Relaxed structures: Li4NbO4

In Li4NbO4, every Nb atom was replaced by Mo or W. Each began in the structure of Li4NbO4, and the atoms and the lattice relaxed within its symmetry.

Li4MoO4 (I4/m), spin-polarized, relaxed in PBEsol (VASP):
{"group": "I4/m", "cell": {"a": 7.623, "c": 3.172}, "sites": [["Li", "8h", 0.1557, 0.3305, 0], ["Mo", "2a", 0, 0, 0], ["O", "8h", 0.0788, 0.7619, 0]]}
